Relaxed structures: SnGeSi10

The amount of P in SnGeSi10 was varied, by putting it in place of one Si atom (site 8 of 10) in cells of 36, 24 and 12 atoms. In each cell the atoms and the lattice relaxed.

SnGeSi10 (Cm), relaxed in r2SCAN (VASP):
{"group": "Cm", "cell": {"a": 14.567, "b": 3.906, "c": 9.369, "beta": 106.07}, "sites": [["Ge", "2a", 0.1246, 0, 0.21], ["Si", "2a", 0.0298, 0.5, 0.1327], ["Si", "2a", 0.0755, 0, 0.5928], ["Si", "2a", 0.0886, 0.5, 0.7401], ["Si", "2a", 0.2016, 0, 0.4732], ["Si", "2a", 0.2431, 0.5, 0.9001], ["Si", "2a", 0.2995, 0.5, 0.533], ["Si", "2a", 0.3715, 0.5, 0.7924], ["Si", "2a", 0.4169, 0, 0.2695], ["Si", "2a", 0.4255, 0.5, 0.4141], ["Si", "2a", 0.4667, 0, 0.8681], ["Sn", "2a", 0.2567, 0, 0.0739]]}

SnGeSi10 (Cm), relaxed in PBEsol (VASP):
{"group": "Cm", "cell": {"a": 14.535, "b": 3.903, "c": 9.352, "beta": 106.06}, "sites": [["Ge", "2a", 0.1244, 0, 0.2103], ["Si", "2a", 0.0297, 0.5, 0.1324], ["Si", "2a", 0.0753, 0, 0.5931], ["Si", "2a", 0.0886, 0.5, 0.7402], ["Si", "2a", 0.2015, 0, 0.4737], ["Si", "2a", 0.2434, 0.5, 0.8999], ["Si", "2a", 0.2994, 0.5, 0.5327], ["Si", "2a", 0.3719, 0.5, 0.7921], ["Si", "2a", 0.4169, 0, 0.2696], ["Si", "2a", 0.4254, 0.5, 0.414], ["Si", "2a", 0.4668, 0, 0.8682], ["Sn", "2a", 0.2566, 0, 0.0738]]}

P substituting for Si (site 8 of 10) in SnGeSi10 (Cm), 3.33% P, relaxed in r2SCAN (VASP):
36
Lattice="7.2361 -5.892 0.0073 7.2361 5.892 0.0073 -2.5512 0 8.9609" pbc="T T T"
Si 10.682 -1.964 0.922
Si 3.469 -0.011 0.902
Si 10.705 1.975 0.909
Si 7.392 -3.938 1.184
Si 7.392 0.01 1.184
Si 7.382 3.928 1.194
Si 8.527 -1.964 1.874
Si 1.327 -0.004 1.859
Si 8.563 1.968 1.866
Si 5.283 3.928 2.341
Si 5.305 -3.942 2.353
Si 5.305 0.014 2.353
Si 5.116 -1.964 3.65
Si 12.318 -0.016 3.664
Si 5.082 1.98 3.657
Si 8.918 -1.964 4.199
Si 1.712 -0.005 4.183
Si 8.948 1.969 4.191
Si 2.973 -1.964 4.726
Si 10.17 0.002 4.744
Si 2.934 1.962 4.737
Si -0.423 -0.009 5.243
Si 6.813 1.973 5.25
P 6.8 -1.964 5.271
Si 6.598 -3.942 6.527
Si 6.598 0.014 6.527
Si 6.585 3.928 6.552
Ge 3.44 -1.964 7.079
Ge 10.678 -0.001 7.092
Ge 3.442 1.965 7.085
Si 4.603 -3.924 7.763
Si 4.603 -0.004 7.763
Si 4.599 3.928 7.781
Sn 1.169 -1.964 8.301
Sn 8.404 -0.005 8.322
Sn 1.168 1.969 8.314

P substituting for Si (site 8 of 10) in SnGeSi10 (Cm), 3.33% P, relaxed in PBEsol (VASP):
36
Lattice="7.2136 -5.8903 0.0104 7.2136 5.8903 0.0104 -2.5394 0 8.9447" pbc="T T T"
Si 10.642 -1.963 0.928
Si 3.456 -0.015 0.907
Si 10.67 1.978 0.917
Si 7.369 -3.938 1.181
Si 7.369 0.011 1.181
Si 7.358 3.927 1.195
Si 8.488 -1.963 1.879
Si 1.314 -0.004 1.857
Si 8.527 1.968 1.867
Si 5.267 3.927 2.34
Si 5.292 -3.942 2.355
Si 5.292 0.015 2.355
Si 5.11 -1.963 3.646
Si 12.281 -0.017 3.663
Si 5.068 1.981 3.653
Si 8.89 -1.963 4.2
Si 1.71 -0.006 4.176
Si 8.923 1.969 4.186
Si 2.967 -1.963 4.708
Si 10.137 0.002 4.737
Si 2.923 1.961 4.727
Si -0.419 -0.011 5.234
Si 6.795 1.974 5.245
P 6.783 -1.963 5.271
Si 6.586 -3.939 6.517
Si 6.586 0.012 6.517
Si 6.57 3.927 6.544
Ge 3.438 -1.963 7.057
Ge 10.653 -0.001 7.081
Ge 3.439 1.965 7.07
Si 4.592 -3.921 7.751
Si 4.592 -0.006 7.751
Si 4.587 3.927 7.773
Sn 1.175 -1.963 8.289
Sn 8.383 -0.002 8.317
Sn 1.169 1.966 8.307

P substituting for Si (site 8 of 10) in SnGeSi10 (Cm), 5% P, relaxed in r2SCAN (VASP):
24
Lattice="-7.238 1.9817 0.0061 -0.0062 7.9036 -0.0092 2.5737 -3.9432 -8.8872" pbc="T T T"
Si -1.219 -1.987 -7.994
Si -1.197 2.009 -7.986
Si -4.509 0.019 -7.716
Si -4.522 3.957 -7.712
Si -3.346 1.994 -7.047
Si -3.381 5.935 -7.047
Si 0.633 -1.968 -6.564
Si 0.632 1.98 -6.542
Si 0.4 -0.001 -5.277
Si 0.42 3.967 -5.263
Si -2.968 1.983 -4.73
Si -2.992 5.935 -4.723
Si -1.743 0.014 -4.205
Si -1.737 3.955 -4.2
Si -5.104 1.985 -3.694
P -5.115 5.934 -3.663
Si -5.32 3.955 -2.429
Si -5.329 7.919 -2.44
Ge -1.218 0.004 -1.873
Ge -1.248 3.952 -1.858
Si -0.075 1.987 -1.209
Si -0.082 5.924 -1.208
Sn -3.507 7.893 -0.675
Sn -3.518 3.963 -0.627

P substituting for Si (site 8 of 10) in SnGeSi10 (Cm), 5% P, relaxed in PBEsol (VASP):
24
Lattice="-7.2163 1.9795 0.0004 -0.0056 7.8969 -0.0128 2.5599 -3.9355 -8.8665" pbc="T T T"
Si -1.226 -1.986 -7.973
Si -1.2 2.016 -7.965
Si -4.5 0.023 -7.711
Si -4.518 3.955 -7.706
Si -3.351 1.996 -7.038
Si -3.389 5.933 -7.039
Si 0.63 -1.964 -6.552
Si 0.628 1.981 -6.523
Si 0.392 -0.001 -5.269
Si 0.421 3.97 -5.256
Si -2.964 1.984 -4.725
Si -2.992 5.93 -4.72
Si -1.748 0.014 -4.203
Si -1.738 3.955 -4.2
Si -5.094 1.985 -3.689
P -5.102 5.931 -3.656
Si -5.293 3.957 -2.426
Si -5.306 7.911 -2.442
Ge -1.206 0.005 -1.877
Ge -1.243 3.947 -1.862
Si -0.072 1.987 -1.21
Si -0.081 5.917 -1.209
Sn -3.488 7.885 -0.679
Sn -3.502 3.959 -0.618

P substituting for Si (site 8 of 10) in SnGeSi10 (Cm), 10% P, relaxed in r2SCAN (VASP):
12
Lattice="0 -3.9478 0 -7.2163 1.9739 -0.0155 2.5338 0 -8.8616" pbc="T T T"
Si -1.238 -1.974 -7.949
Si -4.52 0 -7.717
Si -3.395 -1.974 -7.029
Si 0.616 -1.974 -6.532
Si 0.376 0 -5.259
Si -2.994 -1.974 -4.719
Si -1.77 0 -4.195
P -5.11 -1.974 -3.69
Si -5.286 0 -2.45
Ge -1.221 0 -1.87
Si -0.064 -1.974 -1.212
Sn -3.49 0 -0.641

P substituting for Si (site 8 of 10) in SnGeSi10 (Cm), 10% P, relaxed in PBEsol (VASP):
12
Lattice="0 -3.9477 0 -7.1906 1.9738 -0.0187 2.5209 0 -8.8423" pbc="T T T"
Si -1.242 -1.974 -7.923
Si -4.507 0 -7.711
Si -3.402 -1.974 -7.017
Si 0.617 -1.974 -6.515
Si 0.372 0 -5.249
Si -2.994 -1.974 -4.712
Si -1.775 0 -4.192
P -5.098 -1.974 -3.682
Si -5.254 0 -2.447
Ge -1.208 0 -1.873
Si -0.06 -1.974 -1.214
Sn -3.468 0 -0.631
